Relaxed structures: HfZr3O8

Biaxial strain was applied to HfZr3O8 in the (110) plane. Positive strain is tensile. The atoms and the rest of the lattice relaxed, so that the only stress is the imposed one.

HfZr3O8 (P-4m2), -0.8% biaxial strain in the (110) plane, relaxed in PBEsol (Quantum ESPRESSO):
{"group": "C222", "cell": {"a": 5.022, "b": 5.079, "c": 10.256}, "sites": [["Hf", "2c", 0, 0.5, 0.5], ["O", "4k", 0.25, 0.25, 0.1028], ["O", "4k", 0.25, 0.25, 0.3535], ["O", "4k", 0.25, 0.25, 0.6018], ["O", "4k", 0.25, 0.25, 0.8524], ["Zr", "2b", 0, 0.5, 0], ["Zr", "4i", 0, 0, 0.2504]]}

HfZr3O8 (P-4m2), +0.8% biaxial strain in the (110) plane, relaxed in PBEsol (Quantum ESPRESSO):
{"group": "C222", "cell": {"a": 5.046, "b": 5.103, "c": 10.421}, "sites": [["Hf", "2c", 0, 0.5, 0.5], ["O", "4k", 0.25, 0.25, 0.151], ["O", "4k", 0.25, 0.25, 0.4015], ["O", "4k", 0.25, 0.25, 0.6498], ["O", "4k", 0.25, 0.25, 0.9005], ["Zr", "2b", 0, 0.5, 0], ["Zr", "4i", 0, 0, 0.2505]]}

HfZr3O8 (P-4m2), +1.6% biaxial strain in the (110) plane, relaxed in PBEsol (Quantum ESPRESSO):
{"group": "C222", "cell": {"a": 5.029, "b": 5.143, "c": 10.504}, "sites": [["Hf", "2c", 0, 0.5, 0.5], ["O", "4k", 0.25, 0.25, 0.1526], ["O", "4k", 0.25, 0.25, 0.4031], ["O", "4k", 0.25, 0.25, 0.6514], ["O", "4k", 0.25, 0.25, 0.9021], ["Zr", "2b", 0, 0.5, 0], ["Zr", "4i", 0, 0, 0.2505]]}

HfZr3O8 (P-4m2), +1.6% biaxial strain in the (110) plane, other dimensions held, relaxed in PBEsol (Quantum ESPRESSO):
{"group": "C222", "cell": {"a": 5.062, "b": 5.143, "c": 10.504}, "sites": [["Hf", "2c", 0, 0.5, 0.5], ["O", "4k", 0.25, 0.25, 0.153], ["O", "4k", 0.25, 0.25, 0.4036], ["O", "4k", 0.25, 0.25, 0.6518], ["O", "4k", 0.25, 0.25, 0.9025], ["Zr", "2b", 0, 0.5, 0], ["Zr", "4i", 0, 0, 0.2505]]}
